Relaxed structures: PtTeSe4

Sheets with different numbers of (010) layers were taken from layered PtTeSe4, stacked as in the bulk. Indices refer to the conventional cell of the ordered crystal (P-1). Each sheet stands free in vacuum, and its atoms and in-plane lattice relaxed.

PtTeSe4 (P-1), relaxed in r2SCAN+D3(BJ) (VASP):
{"group": "P-1", "cell": {"a": 3.798, "b": 6.298, "c": 6.588, "alpha": 100.57, "beta": 90.0, "gamma": 107.53}, "sites": [["Pt", "1a", 0, 0, 0], ["Se", "2i", 0.1331, 0.2665, 0.3479], ["Se", "2i", 0.3788, 0.7573, 0.0924], ["Te", "1f", 0.5, 0, 0.5]]}

A sheet of PtTeSe4 (P-1), 1 layer, relaxed in rVV10 (our DFT code):
6
Lattice="6.686 0.0024 0 -0.0014 3.8675 0 0 0 16.1753" pbc="T T F"
Se 2.015 0.001 6.475
Se 5.791 1.936 6.622
Pt 0 0 8.088
Te 3.342 1.935 8.088
Se 0.894 1.934 9.553
Se 4.671 0.002 9.7

A sheet of PtTeSe4 (P-1), 1 layer, relaxed in r2SCAN+D3(BJ) (VASP):
6
Lattice="6.5204 0.0023 0 -0.0014 3.7888 0 0 0 16.1753" pbc="T T F"
Se 1.975 0.001 6.499
Se 5.645 1.896 6.644
Pt 0 0 8.088
Te 3.26 1.896 8.088
Se 0.874 1.895 9.531
Se 4.546 0.002 9.677

A sheet of PtTeSe4 (P-1), 2 layers, relaxed in rVV10 (our DFT code):
12
Lattice="6.7372 0.0024 0 -0.0014 3.8764 0 0 0 21.997" pbc="T T F"
Se 2.036 3.87 6.458
Se 5.817 1.933 6.608
Te 3.369 1.932 8.056
Pt 6.735 3.871 8.066
Se 0.894 1.931 9.525
Se 4.726 3.871 9.664
Se 3.211 1.931 12.333
Se 0.306 3.868 12.472
Pt 1.202 1.93 13.931
Te 4.568 3.87 13.941
Se 2.121 3.869 15.389
Se 5.901 1.932 15.539

A sheet of PtTeSe4 (P-1), 2 layers, relaxed in r2SCAN+D3(BJ) (VASP):
12
Lattice="6.5527 0.0024 0 -0.0014 3.7925 0 0 0 21.997" pbc="T T F"
Se 1.997 3.786 6.456
Se 5.655 1.891 6.603
Te 3.278 1.89 8.04
Pt 0 3.785 8.038
Se 0.867 1.889 9.478
Se 4.591 3.787 9.618
Se 3.129 1.889 12.379
Se 0.3 3.785 12.519
Pt 1.168 1.889 13.959
Te 4.442 3.786 13.957
Se 2.065 3.785 15.394
Se 5.723 1.89 15.541

A sheet of PtTeSe4 (P-1), 3 layers, relaxed in rVV10 (our DFT code):
18
Lattice="6.7545 0.0024 0 -0.0014 3.8804 0 0 0 27.8187" pbc="T T F"
Se 2.048 3.868 6.444
Se 5.846 1.929 6.596
Te 3.388 1.928 8.037
Pt 0.01 3.867 8.05
Se 0.91 1.927 9.506
Se 4.749 3.869 9.643
Se 3.229 1.926 12.309
Se 0.291 3.865 12.453
Pt 1.205 1.925 13.909
Te 4.581 3.866 13.909
Se 2.116 3.865 15.366
Se 5.934 1.927 15.51
Se 4.413 3.864 18.176
Se 1.499 1.923 18.312
Te 5.776 1.924 19.781
Pt 2.398 3.864 19.769
Se 3.318 1.924 21.223
Se 0.359 3.863 21.375

A sheet of PtTeSe4 (P-1), 3 layers, relaxed in r2SCAN+D3(BJ) (VASP):
18
Lattice="6.5618 0.0023 0 -0.0014 3.7934 0 0 0 27.8187" pbc="T T F"
Se 2.014 3.779 6.408
Se 5.682 1.883 6.556
Te 3.3 1.882 7.989
Pt 0.018 3.778 7.99
Se 0.888 1.882 9.428
Se 4.614 3.78 9.566
Se 3.149 1.882 12.332
Se 0.284 3.778 12.475
Pt 1.17 1.882 13.909
Te 4.45 3.78 13.909
Se 2.055 3.779 15.344
Se 5.753 1.883 15.487
Se 4.287 3.78 18.252
Se 1.452 1.882 18.391
Te 5.602 1.883 19.83
Pt 2.322 3.779 19.829
Se 3.22 1.883 21.263
Se 0.325 3.778 21.411
